Relaxed structures: Zn3Se2Te

In Zn3Se2Te, one Se atom in 10 was replaced by S or As. All runs used one cell of 30 atoms, in which the atoms and the lattice relaxed.

Zn3Se2Te (I-4m2), relaxed in r2SCAN (our DFT code):
{"group": "I-4m2", "cell": {"a": 4.121, "c": 17.383}, "sites": [["Se", "4f", 0, 0.5, 0.0788], ["Te", "2d", 0, 0.5, 0.75], ["Zn", "2b", 0, 0, 0.5], ["Zn", "4e", 0, 0, 0.1581]]}

Zn3Se2Te (I-4m2), relaxed in r2SCAN+D3(BJ)-ATM (our DFT code):
{"group": "I-4m2", "cell": {"a": 4.104, "c": 17.306}, "sites": [["Se", "4f", 0, 0.5, 0.0788], ["Te", "2d", 0, 0.5, 0.75], ["Zn", "2b", 0, 0, 0.5], ["Zn", "4e", 0, 0, 0.158]]}

Zn3Se2Te (I-4m2), relaxed in optB88-vdW (CP2K):
{"group": "I-4m2", "cell": {"a": 4.187, "c": 17.665}, "sites": [["Se", "4f", 0, 0.5, 0.0789], ["Te", "2d", 0, 0.5, 0.75], ["Zn", "2b", 0, 0, 0.5], ["Zn", "4e", 0, 0, 0.1583]]}

S substituting for Se in Zn3Se2Te (I-4m2), 1 in 10, relaxed in r2SCAN (our DFT code):
30
Lattice="-8.2181 4.1087 0 -4.109 -8.2173 0 2.0545 -6.163 8.6609" pbc="T T T"
Zn -6.16 -6.091 0.046
Zn -10.273 -2.054 0.003
Zn -6.167 -2.127 0.046
Zn -2.056 -2.04 0.001
Zn -6.162 2.04 0.001
Se -10.241 -4.116 1.367
S -6.164 -4.109 1.358
Se -2.086 -4.101 1.367
Se -6.173 -0.027 1.366
Se -2.045 0.027 1.366
Zn -4.09 -8.214 2.738
Zn -8.133 -4.112 2.689
Zn -4.194 -4.105 2.689
Zn -8.237 -0.003 2.738
Zn -4.109 0 2.736
Te -4.109 -10.272 4.328
Te -8.201 -6.154 4.319
Te -4.111 -6.147 4.319
Te -8.216 -2.071 4.319
Te -4.126 -2.064 4.319
Zn -6.173 -10.283 5.914
Zn -2.045 -10.26 5.914
Zn -6.154 -6.177 5.932
Zn -2.055 -6.163 5.924
Zn -6.173 -2.04 5.932
Se -2.062 -12.307 7.307
Se -6.156 -8.237 7.307
Se -2.069 -8.22 7.308
Se -6.164 -4.109 7.297
Se -2.04 -4.106 7.308

S substituting for Se in Zn3Se2Te (I-4m2), 1 in 10, relaxed in PBEsol (our DFT code):
30
Lattice="-8.1628 4.0811 0 -4.0813 -8.1621 0 2.0407 -6.1216 8.6102" pbc="T T T"
Zn -6.118 -6.048 0.046
Zn -6.126 -2.114 0.046
Zn -10.203 -2.04 0.004
Zn -2.042 -2.026 0.001
Zn -6.12 2.026 0.001
Se -10.171 -4.089 1.361
S -6.122 -4.081 1.351
Se -2.073 -4.073 1.361
Se -6.132 -0.028 1.359
Se -2.03 0.028 1.359
Zn -4.061 -8.158 2.723
Zn -8.075 -4.085 2.672
Zn -4.169 -4.077 2.672
Zn -8.183 -0.003 2.723
Zn -4.081 0 2.721
Te -4.081 -10.203 4.304
Te -8.145 -6.112 4.294
Te -4.083 -6.104 4.293
Te -8.161 -2.058 4.293
Te -4.099 -2.05 4.294
Zn -6.133 -10.215 5.879
Zn -2.03 -10.19 5.879
Zn -6.112 -6.136 5.897
Zn -2.041 -6.122 5.889
Zn -6.132 -2.026 5.897
Se -2.048 -12.223 7.263
Se -6.115 -8.182 7.263
Se -2.056 -8.164 7.264
Se -6.122 -4.081 7.252
Se -2.025 -4.079 7.264

S substituting for Se in Zn3Se2Te (I-4m2), 1 in 10, relaxed in r2SCAN+D3(BJ)-ATM (our DFT code):
30
Lattice="-8.1841 4.0917 0 -4.092 -8.1833 0 2.046 -6.1375 8.622" pbc="T T T"
Zn -6.134 -6.065 0.046
Zn -6.142 -2.118 0.046
Zn -10.23 -2.046 0.004
Zn -2.048 -2.031 0.001
Zn -6.136 2.031 0.001
Se -10.198 -4.1 1.361
S -6.138 -4.092 1.352
Se -2.078 -4.084 1.361
Se -6.148 -0.028 1.359
Se -2.036 0.028 1.359
Zn -4.072 -8.18 2.724
Zn -8.099 -4.095 2.676
Zn -4.178 -4.088 2.676
Zn -8.204 -0.003 2.724
Zn -4.092 0 2.723
Te -4.092 -10.229 4.309
Te -8.167 -6.128 4.3
Te -4.094 -6.121 4.299
Te -8.182 -2.063 4.299
Te -4.109 -2.055 4.3
Zn -6.148 -10.241 5.888
Zn -2.036 -10.218 5.888
Zn -6.128 -6.152 5.907
Zn -2.046 -6.138 5.899
Zn -6.148 -2.031 5.907
Se -2.053 -12.256 7.275
Se -6.131 -8.203 7.275
Se -2.061 -8.186 7.276
Se -6.138 -4.092 7.265
Se -2.031 -4.089 7.276

S substituting for Se in Zn3Se2Te (I-4m2), 1 in 10, relaxed in optB88-vdW (CP2K):
30
Lattice="-8.352 4.1699 0 -4.1799 -8.3476 0 2.0861 -6.2587 8.7955" pbc="T T T"
Zn -10.443 -2.09 0.001
Zn -6.268 -6.176 0.051
Zn -6.266 -2.174 0.051
Se -10.406 -4.183 1.392
S -6.267 -4.175 1.387
Se -2.127 -4.167 1.392
Se -6.274 -0.032 1.385
Se -2.08 0.029 1.385
Zn -8.262 -4.175 2.734
Zn -4.271 -4.175 2.734
Zn -4.159 -8.345 2.773
Zn -8.374 -0.005 2.773
Zn -4.177 -0.002 2.782
Te -4.181 -10.434 4.394
Te -8.335 -6.252 4.388
Te -4.181 -6.248 4.387
Te -8.352 -2.103 4.387
Te -4.198 -2.099 4.388
Zn -6.281 -10.446 5.999
Zn -2.081 -10.422 5.999
Zn -6.255 -6.279 6.022
Zn -2.091 -6.26 6.011
Zn -6.278 -2.071 6.022
Se -2.103 -12.498 7.425
Se -6.258 -8.37 7.425
Se -2.107 -8.351 7.423
Se -6.267 -4.175 7.411
Se -2.074 -4.17 7.423
Zn -0.004 -8.336 8.794
Zn -4.177 -4.184 8.794

As substituting for Se in Zn3Se2Te (I-4m2), 1 in 10, relaxed in r2SCAN (our DFT code):
30
Lattice="-8.2492 4.1068 0 -4.1317 -8.2278 0 2.0587 -6.1673 8.6793" pbc="T T T"
Zn -6.198 -6.129 0.057
Zn -6.186 -2.104 0.057
Se -10.34 -4.11 1.38
As -6.192 -4.117 1.375
Se -2.043 -4.123 1.38
Se -6.176 0.012 1.365
Se -2.076 -0.018 1.365
Zn -4.155 -8.223 2.739
Zn -8.212 -4.119 2.667
Zn -4.172 -4.114 2.667
Zn -8.228 -0.01 2.739
Zn -4.126 -0.003 2.75
Te -4.133 -10.284 4.346
Te -8.267 -6.159 4.343
Te -4.128 -6.16 4.34
Te -8.256 -2.074 4.34
Te -4.117 -2.075 4.343
Zn -6.197 -6.168 5.926
Zn -2.067 -6.17 5.941
Zn -6.187 -2.065 5.926
Zn -6.194 -10.278 5.954
Zn -2.072 -10.29 5.954
Se -2.078 -12.352 7.311
Se -6.188 -8.216 7.311
Se -2.069 -8.225 7.31
Se -6.192 -4.117 7.312
Se -2.066 -4.116 7.31
Zn -8.258 -8.231 8.666
Zn -0.008 -8.243 8.678
Zn -4.126 -4.097 8.678

As substituting for Se in Zn3Se2Te (I-4m2), 1 in 10, relaxed in PBEsol (our DFT code):
30
Lattice="-8.1949 4.0802 0 -4.1052 -8.176 0 2.0449 -6.1281 8.6214" pbc="T T T"
Zn -6.157 -6.095 0.055
Zn -6.146 -2.087 0.055
Se -10.275 -4.083 1.373
As -6.152 -4.091 1.367
Se -2.028 -4.099 1.373
Se -6.134 0.012 1.356
Se -2.064 -0.018 1.356
Zn -4.132 -8.17 2.723
Zn -8.166 -4.094 2.651
Zn -4.137 -4.088 2.651
Zn -8.171 -0.012 2.723
Zn -4.099 -0.003 2.735
Te -4.107 -10.219 4.317
Te -8.215 -6.118 4.313
Te -4.101 -6.118 4.31
Te -8.202 -2.065 4.31
Te -4.088 -2.064 4.313
Zn -6.153 -10.212 5.915
Zn -2.06 -10.227 5.915
Zn -6.158 -6.128 5.884
Zn -2.054 -6.131 5.9
Zn -6.145 -2.054 5.884
Se -2.067 -12.276 7.261
Se -6.147 -8.162 7.261
Se -2.057 -8.173 7.261
Se -6.152 -4.091 7.262
Se -2.051 -4.089 7.261
Zn -8.204 -8.179 8.606
Zn -0.009 -8.193 8.62
Zn -4.099 -4.07 8.62

As substituting for Se in Zn3Se2Te (I-4m2), 1 in 10, relaxed in r2SCAN+D3(BJ)-ATM (our DFT code):
30
Lattice="-8.2139 4.0878 0 -4.1161 -8.1939 0 2.0489 -6.1408 8.6398" pbc="T T T"
Zn -6.173 -6.105 0.056
Zn -6.161 -2.096 0.056
Se -10.299 -4.095 1.373
As -6.167 -4.101 1.369
Se -2.035 -4.107 1.373
Se -6.15 0.011 1.358
Se -2.068 -0.018 1.358
Zn -4.141 -8.189 2.726
Zn -8.181 -4.105 2.654
Zn -4.153 -4.097 2.654
Zn -8.193 -0.012 2.726
Zn -4.109 -0.004 2.737
Te -4.118 -10.241 4.327
Te -8.235 -6.134 4.324
Te -4.112 -6.133 4.319
Te -8.222 -2.068 4.319
Te -4.099 -2.067 4.324
Zn -6.169 -10.235 5.929
Zn -2.067 -10.248 5.929
Zn -6.172 -6.142 5.899
Zn -2.06 -6.145 5.914
Zn -6.161 -2.059 5.899
Se -2.072 -12.302 7.279
Se -6.163 -8.181 7.279
Se -2.063 -8.19 7.277
Se -6.167 -4.101 7.28
Se -2.057 -4.099 7.277
Zn -8.225 -8.198 8.627
Zn -0.011 -8.209 8.638
Zn -4.109 -4.08 8.638

As substituting for Se in Zn3Se2Te (I-4m2), 1 in 10, relaxed in optB88-vdW (CP2K):
30
Lattice="-8.3955 4.1755 0 -4.2022 -8.3599 0 2.0967 -6.2677 8.8169" pbc="T T T"
Zn -6.309 -6.23 0.058
Zn -6.29 -2.133 0.058
Se -10.525 -4.177 1.403
As -6.3 -4.182 1.394
Se -2.075 -4.186 1.403
Se -6.282 0.016 1.39
Se -2.115 -0.019 1.39
Zn -8.358 -4.186 2.7
Zn -4.241 -4.177 2.7
Zn -4.23 -8.36 2.782
Zn -8.37 -0.004 2.782
Zn -4.199 -0.002 2.8
Te -4.203 -10.449 4.421
Te -8.414 -6.254 4.416
Te -4.2 -6.257 4.407
Te -8.4 -2.106 4.407
Te -4.186 -2.11 4.416
Zn -2.109 -10.459 6.049
Zn -6.297 -10.439 6.049
Zn -6.304 -6.269 6.015
Zn -2.102 -6.269 6.024
Zn -6.296 -2.095 6.015
Se -2.111 -12.553 7.434
Se -2.101 -8.355 7.427
Se -6.295 -8.346 7.434
Se -6.3 -4.182 7.427
Se -2.103 -4.183 7.427
Zn -8.401 -8.362 8.809
Zn -0.003 -8.372 8.811
Zn -4.201 -4.167 8.811
